Tetragonal Zn4SnSeTe4 from first principles

This crystal was modelled from Pb4SnSeTe4 (P4mm; itself made from PbTe by substitution) by replacing Pb by Zn.

The geometry is from rev-vdW-DF2 (VASP, 500 eV cutoff) under symmetry constraints.

Computing times, on virtual CPUs of a shared server
Method | k-points | One run
rev-vdW-DF2 (VASP) | 9×9×2 | 3 min on 8 CPUs
LAK (VASP) | 9×9×2 | 31 min on 8 CPUs
One run is the wall time to compute the 10-atom cell from scratch, at fixed geometry with those k-points, plus any analysis of its bands, orbitals and charges, which differs between methods.

An atom moved by 1.2 Å as the cell relaxed, so its bonds may not be those that it was built with. A machine-learned potential finds that this structure, once disturbed, distorts and gains at least 158 meV per atom. The density of states is a broadened average over interpolated bands, and can be 20% or more from the value at the Fermi level itself. In a related crystal, the density of states at E_F still moved on a denser k-mesh.

The crystal is tetragonal (P4mm). Its primitive cell in extended XYZ format, in Å:
10
Lattice="3.9408 0 0 0 3.9408 0 0 0 17.1978" pbc="T T T"
Se 1.97 1.97 8.939
Sn 0 0 13.515
Te 1.97 1.97 2.87
Te 1.97 1.97 6.046
Te 1.97 1.97 12.285
Te 1.97 1.97 16.71
Zn 0 0 16.266
Zn 0 0 3.261
Zn 0 0 5.956
Zn 0 0 8.739

Method | Formation energy (eV/atom) | Volume per atom (Å³) | Density of states at E_F (states/eV per atom)
rev-vdW-DF2 | −0.018 | 26.71 | 0.41

It has no band gap in rev-vdW-DF2. Local-orbital LDA in the program SIESTA disagrees on the formation energy, giving 0.109 eV/atom.